Relaxed structures: TaNbN2

Biaxial strain was applied to TaNbN2 in the (001) plane. Positive strain is tensile. Indices refer to the conventional cell of the ordered crystal (Imm2). On the tetragonal axes of the simpler crystal in which Nb and Ta aren't told apart, (001) is of the type {001}. The atoms and the rest of the lattice relaxed, so that the only stress is the imposed one.

TaNbN2 (Imm2), -1.5% biaxial strain in the (001) plane, relaxed in PBEsol (GPAW):
{"group": "Imm2", "cell": {"a": 2.842, "b": 2.843, "c": 10.286}, "sites": [["N", "2a", 0, 0, 0.9189], ["N", "2b", 0, 0.5, 0.1661], ["Nb", "2b", 0, 0.5, 0.7494], ["Ta", "2a", 0, 0, 0.5003]]}

TaNbN2 (Imm2), +1.5% biaxial strain in the (001) plane, relaxed in PBEsol (GPAW):
{"group": "Imm2", "cell": {"a": 2.929, "b": 2.929, "c": 10.143}, "sites": [["N", "2a", 0, 0, 0.9194], ["N", "2b", 0, 0.5, 0.1664], ["Nb", "2b", 0, 0.5, 0.7491], ["Ta", "2a", 0, 0, 0.4998]]}

TaNbN2 (Imm2), +3% biaxial strain in the (001) plane, relaxed in PBEsol (GPAW):
{"group": "Imm2", "cell": {"a": 2.972, "b": 2.973, "c": 10.077}, "sites": [["N", "2a", 0, 0, 0.9194], ["N", "2b", 0, 0.5, 0.1663], ["Nb", "2b", 0, 0.5, 0.7492], ["Ta", "2a", 0, 0, 0.4998]]}

TaNbN2 (Imm2), +3% biaxial strain in the (001) plane, other dimensions held, relaxed in PBEsol (GPAW):
{"group": "Imm2", "cell": {"a": 2.972, "b": 2.973, "c": 10.212}, "sites": [["N", "2a", 0, 0, 0.9196], ["N", "2b", 0, 0.5, 0.1662], ["Nb", "2b", 0, 0.5, 0.7491], ["Ta", "2a", 0, 0, 0.4998]]}
